Relaxed structures: Sr2TiO4

In Sr2TiO4, one Ti atom in 9 was replaced by Ta or W. All runs used one cell of 63 atoms, in which the atoms and the lattice relaxed.

Sr2TiO4 (I4/mmm), relaxed in r2SCAN:
{"group": "I4/mmm", "cell": {"a": 3.889, "c": 12.585}, "sites": [["O", "4c", 0, 0.5, 0], ["O", "4e", 0, 0, 0.1579], ["Sr", "4e", 0, 0, 0.3547], ["Ti", "2a", 0, 0, 0]]}

Sr2TiO4 (I4/mmm), relaxed in r2SCAN+D3(BJ):
{"group": "I4/mmm", "cell": {"a": 3.875, "c": 12.542}, "sites": [["O", "4c", 0, 0.5, 0], ["O", "4e", 0, 0, 0.1582], ["Sr", "4e", 0, 0, 0.3545], ["Ti", "2a", 0, 0, 0]]}

Ta substituting for Ti in Sr2TiO4 (I4/mmm), 1 in 9, spin-polarized, relaxed in r2SCAN:
{"group": "I4/mmm", "cell": {"a": 11.725, "c": 12.575}, "sites": [["O", "4c", 0, 0.5, 0], ["O", "4e", 0, 0, 0.1591], ["O", "8i", 0, 0.1672, 0], ["O", "8j", 0, 0.1663, 0.5], ["O", "16l", 0.1664, 0.3334, 0.5], ["O", "16m", 0.1674, 0.1674, 0.3414], ["O", "16n", 0, 0.3328, 0.158], ["Sr", "4e", 0, 0, 0.3564], ["Sr", "16m", 0.1705, 0.1705, 0.1456], ["Sr", "16n", 0, 0.3325, 0.3552], ["Ta", "2a", 0, 0, 0], ["Ti", "8h", 0.1664, 0.1664, 0.5], ["Ti", "8i", 0, 0.3361, 0]]}

Ta substituting for Ti in Sr2TiO4 (I4/mmm), 1 in 9, spin-polarized, relaxed in PBEsol:
{"group": "I4/mmm", "cell": {"a": 11.676, "c": 12.475}, "sites": [["O", "4c", 0, 0.5, 0], ["O", "4e", 0, 0, 0.1601], ["O", "8i", 0, 0.1676, 0], ["O", "8j", 0, 0.1662, 0.5], ["O", "16l", 0.1663, 0.3333, 0.5], ["O", "16m", 0.1675, 0.1675, 0.3407], ["O", "16n", 0, 0.3328, 0.1586], ["Sr", "4e", 0, 0, 0.3567], ["Sr", "16m", 0.1706, 0.1706, 0.1454], ["Sr", "16n", 0, 0.3325, 0.3553], ["Ta", "2a", 0, 0, 0], ["Ti", "8h", 0.1664, 0.1664, 0.5], ["Ti", "8i", 0, 0.3361, 0]]}

Ta substituting for Ti in Sr2TiO4 (I4/mmm), 1 in 9, spin-polarized, relaxed in r2SCAN+D3(BJ):
{"group": "I4/mmm", "cell": {"a": 11.685, "c": 12.531}, "sites": [["O", "4c", 0, 0.5, 0], ["O", "4e", 0, 0, 0.1594], ["O", "8i", 0, 0.1673, 0], ["O", "8j", 0, 0.1663, 0.5], ["O", "16l", 0.1664, 0.3334, 0.5], ["O", "16m", 0.1673, 0.1673, 0.341], ["O", "16n", 0, 0.3328, 0.1583], ["Sr", "4e", 0, 0, 0.3562], ["Sr", "16m", 0.1705, 0.1705, 0.1458], ["Sr", "16n", 0, 0.3325, 0.355], ["Ta", "2a", 0, 0, 0], ["Ti", "8h", 0.1664, 0.1664, 0.5], ["Ti", "8i", 0, 0.3361, 0]]}

Ta substituting for Ti in Sr2TiO4 (I4/mmm), 1 in 9, spin-polarized, relaxed in HSE06:
{"group": "I4/mmm", "cell": {"a": 11.704, "c": 12.538}, "sites": [["O", "4c", 0, 0.5, 0], ["O", "4e", 0, 0, 0.1588], ["O", "8i", 0, 0.1673, 0], ["O", "8j", 0, 0.1663, 0.5], ["O", "16l", 0.1663, 0.3335, 0.5], ["O", "16m", 0.1675, 0.1675, 0.3419], ["O", "16n", 0, 0.3329, 0.1574], ["Sr", "4e", 0, 0, 0.3563], ["Sr", "16m", 0.1707, 0.1707, 0.1457], ["Sr", "16n", 0, 0.3325, 0.3551], ["Ta", "2a", 0, 0, 0], ["Ti", "8h", 0.1663, 0.1663, 0.5], ["Ti", "8i", 0, 0.3361, 0]]}

W substituting for Ti in Sr2TiO4 (I4/mmm), 1 in 9, relaxed in r2SCAN:
{"group": "I4/mmm", "cell": {"a": 11.724, "c": 12.548}, "sites": [["O", "4c", 0, 0.5, 0], ["O", "4e", 0, 0, 0.154], ["O", "8i", 0, 0.1662, 0], ["O", "8j", 0, 0.1653, 0.5], ["O", "16l", 0.1657, 0.3324, 0.5], ["O", "16m", 0.1668, 0.1668, 0.3406], ["O", "16n", 0, 0.3311, 0.158], ["Sr", "4e", 0, 0, 0.3569], ["Sr", "16m", 0.1713, 0.1713, 0.1449], ["Sr", "16n", 0, 0.3324, 0.3557], ["Ti", "8h", 0.1665, 0.1665, 0.5], ["Ti", "8i", 0, 0.3348, 0], ["W", "2a", 0, 0, 0]]}

W substituting for Ti in Sr2TiO4 (I4/mmm), 1 in 9, relaxed in PBEsol:
{"group": "I4/mmm", "cell": {"a": 11.674, "c": 12.448}, "sites": [["O", "4c", 0, 0.5, 0], ["O", "4e", 0, 0, 0.1552], ["O", "8i", 0, 0.1662, 0], ["O", "8j", 0, 0.1653, 0.5], ["O", "16l", 0.1657, 0.3325, 0.5], ["O", "16m", 0.167, 0.167, 0.3399], ["O", "16n", 0, 0.3308, 0.1587], ["Sr", "4e", 0, 0, 0.3572], ["Sr", "16m", 0.1715, 0.1715, 0.1447], ["Sr", "16n", 0, 0.3322, 0.3559], ["Ti", "8h", 0.1665, 0.1665, 0.5], ["Ti", "8i", 0, 0.335, 0], ["W", "2a", 0, 0, 0]]}

W substituting for Ti in Sr2TiO4 (I4/mmm), 1 in 9, relaxed in r2SCAN+D3(BJ):
{"group": "I4/mmm", "cell": {"a": 11.683, "c": 12.503}, "sites": [["O", "4c", 0, 0.5, 0], ["O", "4e", 0, 0, 0.1545], ["O", "8i", 0, 0.1664, 0], ["O", "8j", 0, 0.1653, 0.5], ["O", "16l", 0.1657, 0.3324, 0.5], ["O", "16m", 0.1668, 0.1668, 0.3402], ["O", "16n", 0, 0.3311, 0.1584], ["Sr", "4e", 0, 0, 0.3566], ["Sr", "16m", 0.1712, 0.1712, 0.145], ["Sr", "16n", 0, 0.3324, 0.3555], ["Ti", "8h", 0.1664, 0.1664, 0.5], ["Ti", "8i", 0, 0.3348, 0], ["W", "2a", 0, 0, 0]]}

W substituting for Ti in Sr2TiO4 (I4/mmm), 1 in 9, relaxed in HSE06:
{"group": "I4/mmm", "cell": {"a": 11.704, "c": 12.503}, "sites": [["O", "4c", 0, 0.5, 0], ["O", "4e", 0, 0, 0.1534], ["O", "8i", 0, 0.1688, 0], ["O", "8j", 0, 0.1648, 0.5], ["O", "16l", 0.1651, 0.3318, 0.5], ["O", "16m", 0.1667, 0.1667, 0.3413], ["O", "16n", 0, 0.3319, 0.1576], ["Sr", "4e", 0, 0, 0.3568], ["Sr", "16m", 0.171, 0.171, 0.1447], ["Sr", "16n", 0, 0.3331, 0.3555], ["Ti", "8h", 0.1664, 0.1664, 0.5], ["Ti", "8i", 0, 0.3338, 0], ["W", "2a", 0, 0, 0]]}
